Relaxed structures: WPd12

In WPd12, every W atom was replaced by Cr, Mo, Ta or Re. Each began in the structure of WPd12, and the atoms and the lattice relaxed within its symmetry.

WPd12 (Im-3), relaxed in PBEsol (our DFT code):
{"group": "Im-3", "cell": {"a": 7.328}, "sites": [["Pd", "24g", 0, 0.3079, 0.1837], ["W", "2a", 0, 0, 0]]}

WPd12 (Im-3), relaxed in r2SCAN-L (VASP):
{"group": "Im-3", "cell": {"a": 7.442}, "sites": [["Pd", "24g", 0, 0.3072, 0.1836], ["W", "2a", 0, 0, 0]]}

WPd12 (Im-3), relaxed in HSE06 (our DFT code):
{"group": "Im-3", "cell": {"a": 7.387}, "sites": [["Pd", "24g", 0, 0.3065, 0.1821], ["W", "2a", 0, 0, 0]]}

CrPd12 (Im-3), spin-polarized, not the ground state, relaxed in r2SCAN (our DFT code):
{"group": "Im-3", "cell": {"a": 7.354}, "sites": [["Cr", "2a", 0, 0, 0], ["Pd", "24g", 0, 0.31, 0.183]]}

CrPd12 (Im-3), spin-polarized, not the ground state, relaxed in r2SCAN-L (VASP):
{"group": "Im-3", "cell": {"a": 7.402}, "sites": [["Cr", "2a", 0, 0, 0], ["Pd", "24g", 0, 0.3093, 0.1829]]}

MoPd12 (Im-3), relaxed in PBEsol (our DFT code):
{"group": "Im-3", "cell": {"a": 7.322}, "sites": [["Mo", "2a", 0, 0, 0], ["Pd", "24g", 0, 0.3081, 0.1837]]}

MoPd12 (Im-3), relaxed in r2SCAN-L (VASP):
{"group": "Im-3", "cell": {"a": 7.437}, "sites": [["Mo", "2a", 0, 0, 0], ["Pd", "24g", 0, 0.3076, 0.1837]]}

TaPd12 (Im-3), relaxed in r2SCAN (our DFT code):
{"group": "Im-3", "cell": {"a": 7.407}, "sites": [["Pd", "24g", 0, 0.3091, 0.184], ["Ta", "2a", 0, 0, 0]]}

TaPd12 (Im-3), relaxed in r2SCAN-L (VASP):
{"group": "Im-3", "cell": {"a": 7.462}, "sites": [["Pd", "24g", 0, 0.3091, 0.1841], ["Ta", "2a", 0, 0, 0]]}

RePd12 (Im-3), relaxed in r2SCAN (our DFT code):
{"group": "Im-3", "cell": {"a": 7.375}, "sites": [["Pd", "24g", 0, 0.3065, 0.1836], ["Re", "2a", 0, 0, 0]]}

RePd12 (Im-3), relaxed in r2SCAN-L (VASP):
{"group": "Im-3", "cell": {"a": 7.429}, "sites": [["Pd", "24g", 0, 0.3066, 0.1836], ["Re", "2a", 0, 0, 0]]}

RePd12 (Im-3), relaxed in HSE06 (our DFT code):
{"group": "Im-3", "cell": {"a": 7.373}, "sites": [["Pd", "24g", 0, 0.3056, 0.1825], ["Re", "2a", 0, 0, 0]]}
